Crystal record: Mn4Co2Ni (C2/m)

This crystal was derived from Fe4Co2Ni (C2/m; itself made from Fe by substitution) by replacing Fe by Mn.

The geometry is from PBEsol (GPAW, 650 eV cutoff) under symmetry constraints. Values from the machine-learned potential PET-OMat-S follow a separate relaxation.

Computing times, on virtual CPUs of a shared Intel Xeon server
Method | k-points | One run
PBEsol (GPAW) | 14×14×6 | 6.7 min on 8 CPUs
r2SCAN (VASP) | 14×14×6 | not given
PET-OMat-S | n/a | under 1 s on 1 CPU
PBEsol+DMFT (w2dynamics) | 14×14×6 | not given
One run is the wall time to compute the 7-atom cell from scratch, at fixed geometry with those k-points, plus any analysis of its bands, orbitals and charges, which differs between methods. DMFT's k-points and times are for primitive cells, which can have fewer atoms, and one run covers its bands and all the iterations of its loop.

The cell's proportions changed by 45% as it relaxed. The properties listed below are for a state with no moment on Co, Mn or Ni. The formation energy's elemental references include antiferromagnetic fcc Mn. The density of states is a broadened average over interpolated bands, and can be 20% or more from the value at the Fermi level itself.

data_Mn4Co2Ni
_symmetry_space_group_name_H-M 'C2/m'
_symmetry_Int_Tables_number 12
_cell_length_a 10.717
_cell_length_b 2.426
_cell_length_c 5.964
_cell_angle_alpha 90
_cell_angle_beta 112.04
_cell_angle_gamma 90
loop_
_atom_site_label
_atom_site_fract_x
_atom_site_fract_y
_atom_site_fract_z
Mn1 0.1445 0 0.4341
Mn2 0.7173 0 0.1479
Co1 0.4258 0 0.2885
Ni1 0 0 0

At 0 K, PET-OMat-S finds no imaginary vibration in a supercell of 56 atoms.

Formation energy (eV/atom): PBEsol gives 0.016, PET-OMat-S gives 0.038
Volume per atom (Å³): PBEsol gives 10.27, PET-OMat-S gives 10.52
Bulk modulus (GPa): PET-OMat-S gives 168
Density of states at E_F (states/eV per atom): PBEsol gives 1.44

It has no band gap in PBEsol, and the states at the Fermi level are mainly Mn d and Co d. The force field MEAM disagrees on the volume per atom, giving 11.69 Å³. Dynamical mean-field theory (PBEsol+DMFT in w2dynamics; U = 7.3 eV and J = 0.88 eV on Co d; U = 6 eV and J = 0.76 eV on Mn d; U = 8.5 eV and J = 0.93 eV on Ni d) describes the paramagnet at 600 K. Such results depend on U and J. The paramagnet is a Fermi liquid. It has a mass enhancement of 1.8 and unscreened d moments of up to 0.8 μB.